Relaxed structures: Pb3O4

In Pb3O4, one Pb atom in 12 (6-fold site) was replaced by Na, Cr or Ir. All runs used one cell of 28 atoms, in which the atoms and the lattice relaxed.

Pb3O4 (P42/mbc), relaxed in vdW-DF3-opt2 (Quantum ESPRESSO):
{"group": "P4_2/mbc", "cell": {"a": 8.868, "c": 6.698}, "sites": [["O", "8g", 0.1726, 0.3274, 0.25], ["O", "8h", 0.0933, 0.6376, 0], ["Pb", "4d", 0, 0.5, 0.25], ["Pb", "8h", 0.1431, 0.1621, 0]]}

Na substituting for Pb (6-fold site) in Pb3O4 (P42/mbc), 1 in 12, relaxed in r2SCAN (our DFT code):
{"group": "C222", "cell": {"a": 12.184, "b": 12.331, "c": 6.769}, "sites": [["Na", "2a", 0, 0, 0], ["O", "4e", 0.1756, 0.5, 0], ["O", "4f", 0.172, 0.5, 0.5], ["O", "4g", 0, 0.1813, 0], ["O", "4h", 0, 0.1808, 0.5], ["O", "8l", 0.0105, 0.384, 0.7509], ["O", "8l", 0.1195, 0.0378, 0.2725], ["Pb", "2b", 0, 0.5, 0], ["Pb", "2c", 0, 0.5, 0.5], ["Pb", "2d", 0, 0, 0.5], ["Pb", "8l", 0.0964, 0.2313, 0.2429], ["Pb", "8l", 0.2484, 0.0895, 0.748]]}

Na substituting for Pb (6-fold site) in Pb3O4 (P42/mbc), 1 in 12, relaxed in PBEsol (our DFT code):
{"group": "C222", "cell": {"a": 12.089, "b": 12.254, "c": 6.82}, "sites": [["Na", "2a", 0, 0, 0], ["O", "4e", 0.1769, 0.5, 0], ["O", "4f", 0.1733, 0.5, 0.5], ["O", "4g", 0, 0.1814, 0], ["O", "4h", 0, 0.1815, 0.5], ["O", "8l", 0.0142, 0.3835, 0.7509], ["O", "8l", 0.1198, 0.0383, 0.2719], ["Pb", "2b", 0, 0.5, 0], ["Pb", "2c", 0, 0.5, 0.5], ["Pb", "2d", 0, 0, 0.5], ["Pb", "8l", 0.0967, 0.2312, 0.2428], ["Pb", "8l", 0.2495, 0.0909, 0.7481]]}

Na substituting for Pb (6-fold site) in Pb3O4 (P42/mbc), 1 in 12, relaxed in vdW-DF3-opt2 (Quantum ESPRESSO):
{"group": "C222", "cell": {"a": 12.152, "b": 12.331, "c": 6.838}, "sites": [["Na", "2a", 0, 0, 0], ["O", "4e", 0.1771, 0.5, 0], ["O", "4f", 0.1735, 0.5, 0.5], ["O", "4g", 0, 0.1814, 0], ["O", "4h", 0, 0.1815, 0.5], ["O", "8l", 0.015, 0.3832, 0.7509], ["O", "8l", 0.1199, 0.0378, 0.271], ["Pb", "2b", 0, 0.5, 0], ["Pb", "2c", 0, 0.5, 0.5], ["Pb", "2d", 0, 0, 0.5], ["Pb", "8l", 0.0973, 0.2321, 0.2428], ["Pb", "8l", 0.249, 0.0917, 0.7483]]}

Na substituting for Pb (6-fold site) in Pb3O4 (P42/mbc), 1 in 12, relaxed in r2SCAN+rVV10 (our DFT code):
{"group": "C222", "cell": {"a": 12.007, "b": 12.212, "c": 6.74}, "sites": [["Na", "2a", 0, 0, 0], ["O", "4e", 0.1771, 0.5, 0], ["O", "4f", 0.1736, 0.5, 0.5], ["O", "4g", 0, 0.1816, 0], ["O", "4h", 0, 0.182, 0.5], ["O", "8l", 0.0126, 0.3829, 0.751], ["O", "8l", 0.1201, 0.0384, 0.271], ["Pb", "2b", 0, 0.5, 0], ["Pb", "2c", 0, 0.5, 0.5], ["Pb", "2d", 0, 0, 0.5], ["Pb", "8l", 0.0988, 0.2316, 0.2426], ["Pb", "8l", 0.2481, 0.0927, 0.7485]]}

Cr substituting for Pb (6-fold site) in Pb3O4 (P42/mbc), 1 in 12, spin-polarized, relaxed in HSE06 (our DFT code):
{"group": "C222", "cell": {"a": 12.441, "b": 12.54, "c": 6.46}, "sites": [["Cr", "2d", 0, 0, 0.5], ["O", "4e", 0.1702, 0, 0], ["O", "4f", 0.151, 0, 0.5], ["O", "4g", 0, 0.3271, 0], ["O", "4h", 0, 0.329, 0.5], ["O", "8l", 0.0124, 0.1052, 0.2732], ["O", "8l", 0.1164, 0.4845, 0.7484], ["Pb", "2a", 0, 0, 0], ["Pb", "2b", 0, 0.5, 0], ["Pb", "2c", 0, 0.5, 0.5], ["Pb", "8l", 0.0948, 0.2532, 0.7452], ["Pb", "8l", 0.2338, 0.0954, 0.2591]]}

Ir substituting for Pb (6-fold site) in Pb3O4 (P42/mbc), 1 in 12, spin-polarized, relaxed in r2SCAN (our DFT code):
{"group": "C222", "cell": {"a": 12.415, "b": 12.56, "c": 6.566}, "sites": [["Ir", "2a", 0, 0, 0], ["O", "4e", 0.1729, 0.5, 0], ["O", "4f", 0.1749, 0.5, 0.5], ["O", "4g", 0, 0.1582, 0], ["O", "4h", 0, 0.1747, 0.5], ["O", "8l", 0.0196, 0.3843, 0.7515], ["O", "8l", 0.1074, 0.0123, 0.2287], ["Pb", "2b", 0, 0.5, 0], ["Pb", "2c", 0, 0.5, 0.5], ["Pb", "2d", 0, 0, 0.5], ["Pb", "8l", 0.0953, 0.2382, 0.2455], ["Pb", "8l", 0.2441, 0.4021, 0.7546]]}

Ir substituting for Pb (6-fold site) in Pb3O4 (P42/mbc), 1 in 12, spin-polarized, relaxed in PBEsol (our DFT code):
{"group": "C222", "cell": {"a": 12.286, "b": 12.489, "c": 6.612}, "sites": [["Ir", "2a", 0, 0, 0], ["O", "4e", 0.1742, 0.5, 0], ["O", "4f", 0.1766, 0.5, 0.5], ["O", "4g", 0, 0.1583, 0], ["O", "4h", 0, 0.1766, 0.5], ["O", "8l", 0.022, 0.3837, 0.7517], ["O", "8l", 0.1075, 0.0136, 0.2239], ["Pb", "2b", 0, 0.5, 0], ["Pb", "2c", 0, 0.5, 0.5], ["Pb", "2d", 0, 0, 0.5], ["Pb", "8l", 0.0961, 0.2379, 0.2452], ["Pb", "8l", 0.2434, 0.4006, 0.7547]]}

Ir substituting for Pb (6-fold site) in Pb3O4 (P42/mbc), 1 in 12, spin-polarized, relaxed in r2SCAN+rVV10 (our DFT code):
{"group": "C222", "cell": {"a": 12.296, "b": 12.446, "c": 6.534}, "sites": [["Ir", "2a", 0, 0, 0], ["O", "4e", 0.1739, 0.5, 0], ["O", "4f", 0.1759, 0.5, 0.5], ["O", "4g", 0, 0.1594, 0], ["O", "4h", 0, 0.1754, 0.5], ["O", "8l", 0.0208, 0.3833, 0.7514], ["O", "8l", 0.1084, 0.0132, 0.2291], ["Pb", "2b", 0, 0.5, 0], ["Pb", "2c", 0, 0.5, 0.5], ["Pb", "2d", 0, 0, 0.5], ["Pb", "8l", 0.0974, 0.2386, 0.2455], ["Pb", "8l", 0.2445, 0.4, 0.7545]]}

Ir substituting for Pb (6-fold site) in Pb3O4 (P42/mbc), 1 in 12, spin-polarized, relaxed in HSE06 (our DFT code):
{"group": "C222", "cell": {"a": 12.487, "b": 12.586, "c": 6.537}, "sites": [["Ir", "2a", 0, 0, 0], ["O", "4e", 0.1713, 0.5, 0], ["O", "4f", 0.1729, 0.5, 0.5], ["O", "4g", 0, 0.157, 0], ["O", "4h", 0, 0.1724, 0.5], ["O", "8l", 0.0166, 0.3856, 0.7514], ["O", "8l", 0.1061, 0.0106, 0.232], ["Pb", "2b", 0, 0.5, 0], ["Pb", "2c", 0, 0.5, 0.5], ["Pb", "2d", 0, 0, 0.5], ["Pb", "8l", 0.0937, 0.2372, 0.2456], ["Pb", "8l", 0.2437, 0.4044, 0.7543]]}
